Relaxed structures: BaPtAuBiSb

Films of BaPtAuBiSb with (010) faces were cut to different thicknesses. Each has the bulk's composition, and bare surfaces. Indices refer to the conventional cell of the ordered crystal (P21/m). The in-plane lattice was held at the bulk's, and all atoms relaxed.

BaPtAuBiSb (P21/m), relaxed in r2SCAN:
{"group": "P2_1/m", "cell": {"a": 4.962, "b": 4.885, "c": 10.919, "beta": 91.68}, "sites": [["Au", "2e", 0.1906, 0.25, 0.9997], ["Ba", "2e", 0.2337, 0.75, 0.2537], ["Bi", "2e", 0.2972, 0.75, 0.8599], ["Pt", "2e", 0.2546, 0.75, 0.6043], ["Sb", "2e", 0.2516, 0.25, 0.4994]]}

BaPtAuBiSb (P21/m), relaxed in PBEsol:
{"group": "P2_1/m", "cell": {"a": 4.918, "b": 4.822, "c": 10.825, "beta": 91.91}, "sites": [["Au", "2e", 0.1839, 0.25, 0.9995], ["Ba", "2e", 0.2313, 0.75, 0.255], ["Bi", "2e", 0.3045, 0.75, 0.8616], ["Pt", "2e", 0.2549, 0.75, 0.6068], ["Sb", "2e", 0.2519, 0.25, 0.4989]]}

The (010) surface of BaPtAuBiSb (P21/m), 4.8 Å film, relaxed in r2SCAN:
10
Lattice="10.9177 0.0224 0 -0.1556 4.9595 0 0 0 15.4107" pbc="T T F"
Bi 1.613 3.859 6.231
Sb 5.009 1.688 6.3
Ba 8.027 3.611 6.456
Au 0.225 1.275 7.037
Pt 4.209 4.193 7.146
Pt 6.553 0.789 8.265
Au 10.537 3.707 8.374
Ba 2.735 1.371 8.955
Sb 5.753 3.294 9.111
Bi 9.149 1.123 9.18

The (010) surface of BaPtAuBiSb (P21/m), 4.8 Å film, relaxed in PBEsol:
10
Lattice="10.825 0.0001 0 -0.1643 4.9154 0 0 0 15.4107" pbc="T T F"
Bi 1.595 3.812 6.234
Sb 4.953 1.682 6.297
Ba 7.936 3.554 6.48
Au 0.242 1.26 7.061
Pt 4.164 4.153 7.164
Pt 6.497 0.762 8.247
Au 10.419 3.656 8.35
Ba 2.724 1.362 8.931
Sb 5.708 3.234 9.114
Bi 9.066 1.104 9.177

The (010) surface of BaPtAuBiSb (P21/m), 7.2 Å film, relaxed in r2SCAN:
15
Lattice="10.9177 0.0224 0 -0.1556 4.9595 0 0 0 17.8215" pbc="T T F"
Bi 1.402 3.563 6.228
Sb 5.293 1.252 6.323
Ba 8.023 3.814 6.519
Pt 4.149 3.704 6.688
Au 0.085 0.993 6.782
Ba 2.72 1.203 8.911
Pt 6.386 1.284 8.911
Bi 9.167 1.425 8.911
Au 0.237 3.748 8.911
Sb 5.443 3.742 8.911
Au 0.085 0.993 11.039
Pt 4.149 3.704 11.133
Ba 8.023 3.814 11.302
Sb 5.293 1.252 11.498
Bi 1.402 3.563 11.594

The (010) surface of BaPtAuBiSb (P21/m), 7.2 Å film, relaxed in PBEsol:
15
Lattice="10.825 0.0001 0 -0.1643 4.9154 0 0 0 17.8215" pbc="T T F"
Bi 1.384 3.509 6.278
Sb 5.261 1.225 6.358
Ba 7.93 3.776 6.556
Pt 4.1 3.651 6.69
Au 0.097 0.977 6.768
Ba 2.697 1.178 8.911
Pt 6.379 1.26 8.911
Bi 9.136 1.407 8.911
Sb 5.388 3.691 8.911
Au 0.111 3.776 8.911
Au 0.097 0.977 11.053
Pt 4.1 3.651 11.131
Ba 7.93 3.776 11.266
Sb 5.261 1.225 11.463
Bi 1.384 3.509 11.544

The (010) surface of BaPtAuBiSb (P21/m), 9.6 Å film, relaxed in r2SCAN:
20
Lattice="10.9177 0.0224 0 -0.1556 4.9595 0 0 0 20.2322" pbc="T T F"
Bi 1.463 3.678 6.055
Sb 5.334 1.256 6.421
Ba 8.027 3.758 6.597
Au 0.15 1.168 6.689
Pt 4.168 3.711 6.706
Au -0.031 3.743 8.512
Ba 2.68 1.24 8.812
Pt 6.564 1.286 8.886
Sb 5.457 3.738 8.95
Bi 9.377 1.289 9.067
Bi 1.385 3.693 11.165
Sb 5.305 1.244 11.282
Pt 4.198 3.696 11.346
Ba 8.082 3.741 11.42
Au 10.794 1.239 11.72
Pt 6.594 1.271 13.526
Au 10.612 3.813 13.544
Ba 2.735 1.224 13.635
Sb 5.428 3.725 13.811
Bi 9.299 1.303 14.177

The (010) surface of BaPtAuBiSb (P21/m), 9.6 Å film, relaxed in PBEsol:
20
Lattice="10.825 0.0001 0 -0.1643 4.9154 0 0 0 20.2322" pbc="T T F"
Bi 1.461 3.658 6.059
Sb 5.3 1.243 6.455
Pt 4.127 3.673 6.728
Ba 7.931 3.724 6.668
Au 0.185 1.177 6.764
Au -0.071 3.71 8.482
Ba 2.675 1.227 8.816
Pt 6.547 1.267 8.893
Sb 5.404 3.694 8.975
Bi 9.332 1.254 9.138
Bi 1.329 3.661 11.094
Sb 5.257 1.222 11.257
Pt 4.113 3.649 11.339
Ba 7.986 3.688 11.416
Au 10.732 1.205 11.751
Pt 6.534 1.242 13.504
Au 10.476 3.738 13.468
Ba 2.73 1.192 13.564
Sb 5.361 3.673 13.777
Bi 9.199 1.258 14.174
